Tetragonal NiAgIn4 from first principles

NiAgIn4 was modelled from AgIn2 (I4/mcm) by making a 2 + 2 superlattice of Ag and Ni (001) planes.

r2SCAN: meta-GGA DFT (VASP), gave the structure
PBEsol: plane-wave DFT (VASP), relaxed for itself
SevenNet-0: machine-learned potential, relaxed for itself

Computing times, on virtual CPUs of a shared Intel Xeon server
Method | k-points | One run
r2SCAN (VASP) | 4×4×3 | 4.6 min on 16 CPUs
PBEsol (VASP) | 4×4×3 | 3.5 min on 6 CPUs
LAK (VASP) | 4×4×3 | 8.8 min on 16 CPUs
SevenNet-0 | n/a | under 1 s on 1 CPU
One run is the wall time to compute the 24-atom cell from scratch, at fixed geometry with those k-points, plus any analysis of its bands, orbitals and charges, which differs between methods.

The properties listed below are for a state with no moment on Ni. The density of states is a broadened average over interpolated bands, and can be 20% or more from the value at the Fermi level itself.

Property | Method and value
Formation energy (eV/atom) | r2SCAN gives −0.073, PBEsol gives −0.089, SevenNet-0 gives −0.086
Volume per atom (Å³) | r2SCAN gives 20.38, PBEsol gives 19.84, SevenNet-0 gives 21.34
Bulk modulus (GPa) | SevenNet-0 gives 59
Density of states within 0.4 eV of E_F (states/eV per atom) | r2SCAN gives 0.42, PBEsol gives 0.43

It has no band gap in r2SCAN, and the states at the Fermi level are mainly Ni d and In p.

At 0 K, SevenNet-0 finds no imaginary vibration at the zone centre.

data_NiAgIn4
_symmetry_space_group_name_H-M 'P4/mbm'
_symmetry_Int_Tables_number 127
_cell_length_a 6.616
_cell_length_b 6.616
_cell_length_c 11.175
_cell_angle_alpha 90
_cell_angle_beta 90
_cell_angle_gamma 90
loop_
_atom_site_label
_atom_site_fract_x
_atom_site_fract_y
_atom_site_fract_z
Ni1 0 0 0.3844
Ag1 0 0 0.1347
In1 0.1617 0.3383 0.2686
In2 0.3431 0.1569 0
In3 0.3271 0.1729 0.5